Crystal record: La2Rh2B2CN (P4mm)

This crystal was built from LaRhBN (P4/nmm) by making a 1 + 1 superlattice of N and C (100) planes (on the ordered crystal's own axes).

We optimised the atoms and lattice with plane-wave r2SCAN in VASP, keeping the symmetry. We then ran the hybrid HSE06 (VASP) on the result. For comparison we relaxed it with PBEsol (GPAW) and the machine-learned potential PET-OMAD-S.

Computing times, on virtual CPUs of a shared Intel Xeon server
Method | k-points | One run
r2SCAN (VASP) | 9×9×5 | not given
r2SCAN (GPAW) | 9×9×5 | 11 min on 8 CPUs
PBEsol (GPAW) | 9×9×5 | 5.5 min on 4 CPUs
SCAN (GPAW) | 9×9×5 | 16 min on 6 CPUs
HSE06 (VASP) | 8×8×4 | not given
PET-OMAD-S | n/a | under 1 s on 1 CPU
PBEsol+DMFT (w2dynamics) | 10×10×6 | not given
One run is the wall time to compute the 8-atom cell from scratch, at fixed geometry with those k-points, plus any analysis of its bands, orbitals and charges, which differs between methods. HSE06 (VASP) takes its exact exchange from every second k-point along each axis. DMFT's k-points and times are for primitive cells, which can have fewer atoms, and one run covers its bands and all the iterations of its loop.

The formation energy's elemental references include diamond-cubic C. HSE06 tends to make a metal's bands too wide and its moments too large, so a GGA is often nearer to measurement. The density of states is a broadened average over interpolated bands, and can be 20% or more from the value at the Fermi level itself.

Method | Formation energy (eV/atom) | Volume per atom (Å³) | Bulk modulus (GPa) | Density of states within 0.4 eV of E_F (states/eV per atom)
r2SCAN | −0.936 | 14.42 | n/a | 0.30
HSE06 | n/a | n/a | n/a | 0.17
PBEsol | −0.806 | 14.10 | n/a | 0.36
PET-OMAD-S | −0.732 | 14.05 | 156 | n/a

It has no band gap in r2SCAN. It has none in HSE06 either. Dynamical mean-field theory (PBEsol+DMFT in w2dynamics; U = 4.5 eV and J = 0.67 eV on Rh d; a static U of 6 eV on N p; no 4f states) describes the paramagnet at 600 K. Such results depend on U and J, and some true Mott insulators stay metals. The paramagnet is a Fermi liquid. It has a mass enhancement of 1.0 and no large unscreened d moment.

At 0 K, PET-OMAD-S finds no imaginary vibration in a supercell of 32 atoms.

data_La2Rh2B2CN
_symmetry_space_group_name_H-M 'P4mm'
_symmetry_Int_Tables_number 99
_cell_length_a 3.869
_cell_length_b 3.869
_cell_length_c 7.706
_cell_angle_alpha 90
_cell_angle_beta 90
_cell_angle_gamma 90
loop_
_atom_site_label
_atom_site_fract_x
_atom_site_fract_y
_atom_site_fract_z
B1 0 0 0.8555
B2 0.5 0.5 0.1508
C1 0 0 0.6585
N1 0.5 0.5 0.3383
Rh1 0 0.5 0.002
La1 0 0 0.3242
La2 0.5 0.5 0.6688